Relaxed structures: TiAu2Cu

Films of TiAu2Cu with (110) faces were cut to different thicknesses. Each has the bulk's composition, and bare surfaces. The in-plane lattice was held at the bulk's, and all atoms relaxed.

TiAu2Cu (P4/mmm), spin-polarized, relaxed in PBEsol:
{"group": "P4/mmm", "cell": {"a": 3.022, "c": 6.707}, "sites": [["Au", "2h", 0.5, 0.5, 0.2649], ["Cu", "1b", 0, 0, 0.5], ["Ti", "1a", 0, 0, 0]]}

The (110) surface of TiAu2Cu (P4/mmm), 4.2 Å film, spin-polarized, relaxed in r2SCAN:
8
Lattice="6.8024 0 0 0 4.2969 0 0 0 15.1107" pbc="T T F"
Au 1.797 0 6.409
Au 5.005 0 6.409
Ti 0 2.148 6.636
Cu 3.401 2.148 6.616
Ti 0 0 8.474
Cu 3.401 0 8.495
Au 1.797 2.148 8.701
Au 5.005 2.148 8.701

The (110) surface of TiAu2Cu (P4/mmm), 4.2 Å film, spin-polarized, relaxed in PBEsol:
8
Lattice="6.7088 0 0 0 4.274 0 0 0 15.1107" pbc="T T F"
Au 1.798 0 6.481
Au 4.91 0 6.481
Cu 3.354 2.137 6.499
Ti 0 2.137 6.61
Ti 0 0 8.501
Cu 3.354 0 8.611
Au 1.798 2.137 8.63
Au 4.91 2.137 8.63

The (110) surface of TiAu2Cu (P4/mmm), 6.3 Å film, spin-polarized, relaxed in r2SCAN:
12
Lattice="6.8024 0 0 0 4.2969 0 0 0 17.2215" pbc="T T F"
Au 1.808 0 6.481
Au 4.994 0 6.481
Cu 3.401 2.148 6.473
Ti 0 2.148 6.565
Ti 0 0 8.611
Cu 3.401 0 8.611
Au 1.817 2.148 8.611
Au 4.985 2.148 8.611
Au 1.808 0 10.74
Au 4.994 0 10.74
Ti 0 2.148 10.657
Cu 3.401 2.148 10.749

The (110) surface of TiAu2Cu (P4/mmm), 6.3 Å film, spin-polarized, relaxed in PBEsol:
12
Lattice="6.7088 0 0 0 4.274 0 0 0 17.2215" pbc="T T F"
Cu 3.354 2.137 6.446
Au 1.779 0 6.513
Au 4.93 0 6.513
Ti 0 2.137 6.652
Ti 0 0 8.611
Cu 3.354 0 8.611
Au 1.82 2.137 8.611
Au 4.889 2.137 8.611
Ti 0 2.137 10.57
Au 1.779 0 10.709
Au 4.93 0 10.709
Cu 3.354 2.137 10.775

The (110) surface of TiAu2Cu (P4/mmm), 8.4 Å film, spin-polarized, relaxed in r2SCAN:
16
Lattice="6.8024 0 0 0 4.2969 0 0 0 19.3322" pbc="T T F"
Au 1.822 0 6.441
Au 4.98 0 6.441
Cu 3.401 2.148 6.511
Ti 0 2.148 6.576
Ti 0 0 8.525
Cu 3.401 0 8.559
Au 1.803 2.148 8.647
Au 4.999 2.148 8.647
Au 1.803 0 10.685
Au 4.999 0 10.685
Ti 0 2.148 10.807
Cu 3.401 2.148 10.773
Ti 0 0 12.756
Cu 3.401 0 12.821
Au 1.822 2.148 12.892
Au 4.98 2.148 12.892

The (110) surface of TiAu2Cu (P4/mmm), 8.4 Å film, spin-polarized, relaxed in PBEsol:
16
Lattice="6.7088 0 0 0 4.274 0 0 0 19.3322" pbc="T T F"
Au 1.789 0 6.488
Au 4.919 0 6.488
Cu 3.354 2.137 6.478
Ti 0 2.137 6.565
Ti 0 0 8.567
Cu 3.354 0 8.597
Au 1.778 2.137 8.623
Au 4.931 2.137 8.623
Au 1.778 0 10.709
Au 4.931 0 10.709
Cu 3.354 2.137 10.735
Ti 0 2.137 10.765
Ti 0 0 12.767
Au 1.789 2.137 12.844
Au 4.919 2.137 12.844
Cu 3.354 0 12.854
